Relaxed structures: Al6N5As

In Al6N5As, one Al atom in 12 (site 2 of 4) was replaced by Ga or Er. All runs used one cell of 24 atoms, in which the atoms and the lattice relaxed.

Al6N5As (R3), relaxed in PBEsol:
{"group": "R3", "cell": {"a": 5.643, "c": 15.677}, "sites": [["Al", "3a", 0, 0, 0.1613], ["Al", "3a", 0, 0, 0.509], ["Al", "3a", 0, 0, 0.846], ["Al", "9b", 0.0645, 0.7233, 0.9954], ["As", "3a", 0, 0, 0.6998], ["N", "3a", 0, 0, 0.0367], ["N", "3a", 0, 0, 0.3807], ["N", "9b", 0.0192, 0.6762, 0.8735]]}

Ga substituting for Al (site 2 of 4) in Al6N5As (R3), 1 in 12, relaxed in PBEsol:
24
Lattice="2.8225 4.8975 0.0052 2.8203 -4.8962 0.0044 -0.0187 -3.2654 -10.4918" pbc="T T T"
Al 3.879 -2.951 -10.404
Al 1.123 -1.908 -10.423
Al 3.403 -0.038 -10.412
N 3.738 -3.171 -8.493
N 1 -1.68 -8.513
N 3.659 -0.047 -8.504
Al 2.802 1.632 -8.08
Al 2.798 -4.902 -8.013
Al 2.797 -1.627 -7.785
N 2.791 -4.937 -6.005
N 2.793 -1.594 -5.834
As 2.826 1.634 -5.788
Ga 3.442 -3.307 -5.174
Al 1.06 -1.323 -5.163
Al 3.949 -0.268 -5.161
N 0.939 -1.542 -3.251
N 3.694 -3.308 -3.193
N 3.843 -0.044 -3.248
Al 2.822 -1.63 -2.812
Al 2.83 1.632 -2.735
Al 2.82 -4.899 -2.526
N 2.827 1.633 -0.732
N 2.818 -4.898 -0.57
As 2.822 -1.627 -0.518

Er substituting for Al (site 2 of 4) in Al6N5As (R3), 1 in 12, spin-polarized, relaxed in PBEsol:
24
Lattice="2.8037 4.9952 0.0782 2.7881 -4.9865 0.0386 -0.2226 -3.3699 -10.6474" pbc="T T T"
Al 0.954 -1.992 -10.585
Al 3.209 -0.059 -10.468
Al 3.708 -3.029 -10.442
N 0.785 -1.778 -8.675
N 3.424 -0.056 -8.571
N 3.532 -3.263 -8.546
Al 2.574 -5.061 -8.141
Al 2.599 1.633 -8.06
Al 2.569 -1.681 -7.926
N 2.516 -5.193 -6.219
N 2.505 -1.558 -6.051
As 2.556 1.636 -5.691
Al 0.834 -1.331 -5.29
Al 3.67 -0.383 -5.298
Er 2.766 -3.417 -4.993
N 1.039 -1.591 -3.322
N 3.932 -0.015 -3.3
N 3.76 -3.353 -2.964
Al 2.922 -1.597 -2.726
Al 2.868 1.676 -2.653
Al 2.905 -5.017 -2.472
N 2.911 1.68 -0.644
N 2.854 -4.999 -0.549
As 2.879 -1.614 -0.439
